Computed properties of CuYTe2 (P-4m2)

This crystal was derived from CuBiTe2 (P-4m2; itself made from FeSe by substitution) by replacing Bi by Y.

How was it computed?
PBE+D3(BJ): plane-wave DFT (VASP), gave the structure

Computing times, on virtual CPUs of a shared server
Method | k-points | One run
PBE+D3(BJ) (VASP) | 8×8×7 | 2.2 min on 1 CPU
One run is the wall time to compute the 4-atom cell from scratch, at fixed geometry with those k-points, plus any analysis of its bands, orbitals and charges, which differs between methods.

The cell's proportions changed by 35% as it relaxed. A machine-learned potential finds that this structure, once disturbed, distorts and gains at least 133 meV per atom. The density of states is a broadened average over interpolated bands, and can be 20% or more from the value at the Fermi level itself. The orbitals' densities at the program's own Fermi level add up to more than the PBE+D3(BJ) density of states. Two such values in three are over 10% too low, and some by half.

What does the calculation predict?
Method | Formation energy (eV/atom) | Volume per atom (Å³) | Density of states at E_F (states/eV per atom)
PBE+D3(BJ) | −0.656 | 25.43 | 0.04

It has no band gap in PBE+D3(BJ), and the states at the Fermi level are mainly Y d and Te p.

Where are the atoms?
data_CuYTe2
_symmetry_space_group_name_H-M 'P-4m2'
_symmetry_Int_Tables_number 115
_cell_length_a 4.952
_cell_length_b 4.952
_cell_length_c 4.147
_cell_angle_alpha 90
_cell_angle_beta 90
_cell_angle_gamma 90
loop_
_atom_site_label
_atom_site_fract_x
_atom_site_fract_y
_atom_site_fract_z
Cu1 0.5 0.5 0
Te1 0.5 0 0.3574
Y1 0 0 0